Computed properties of Y2In2AlGa3O12 (R3)

Y2In2AlGa3O12 was derived from ScInGa2O6 (R3; itself made from In2O3 by substitution) by replacing Sc by Y, then replacing 25% of the Ga by Al in an ordered pattern.

PBEsol: plane-wave DFT (VASP), gave the structure
SevenNet-l3i5+D3(BJ): machine-learned potential, relaxed for itself
r2SCAN: meta-GGA DFT (GPAW), at the PBEsol geometry

Computing times, on virtual CPUs of a shared server
Method | k-points | One run
PBEsol (VASP) | 5×5×5 | not given
r2SCAN (GPAW) | 5×5×5 | 27 min on 8 CPUs
SevenNet-l3i5+D3(BJ) | n/a | 1.7 s on 1 CPU
One run is the wall time to compute the 20-atom cell from scratch, at fixed geometry with those k-points, plus any analysis of its bands, orbitals and charges, which differs between methods.

In PBEsol, the valence edge lies off the points of symmetry and was only roughly located, which at times puts the hole mass 10% or more off.

Trigonal, R3 (No. 146, hexagonal axes), with a = 5.331 Å, c = 27.726 Å
O 9b (0.3269, 0.0083, 0.2084), 9b (0.0049, 0.3423, 0.0432), 9b (0.0503, 0.6472, 0.2917), 9b (0.2589, 0.2797, 0.1270)
Y 3a (0, 0, 0.3173), 3a (0, 0, 0.8176)
Al 3a (0, 0, 0.1762)
Ga 3a (0, 0, 0.6778), 3a (0, 0, 0.0734), 3a (0, 0, 0.5721)
In 3a (0, 0, 0.4287), 3a (0, 0, 0.9264)

Y has 6 O at 2.15 to 2.39 Å; Al has 6 O at 1.94 to 1.98 Å; In has 6 O at 2.08 to 2.27 Å.

At 0 K, SevenNet-l3i5+D3(BJ) finds no imaginary vibration in a supercell of 80 atoms.

Property | PBEsol | SevenNet-l3i5+D3(BJ) | r2SCAN
Band gap (eV) | 2.62 | n/a | 3.31
Formation energy (eV/atom) | −2.371 | −2.330 | n/a
Volume per atom (Å³) | 11.38 | 11.59 | n/a
Bulk modulus (GPa) | n/a | 171 | n/a
Harmonic-mean electron mass (m_e) | 0.297 | n/a | 0.320
Harmonic-mean hole mass (m_e) | 1.90 | n/a | 1.94

In PBEsol the gap is indirect; the valence edge is mainly O p.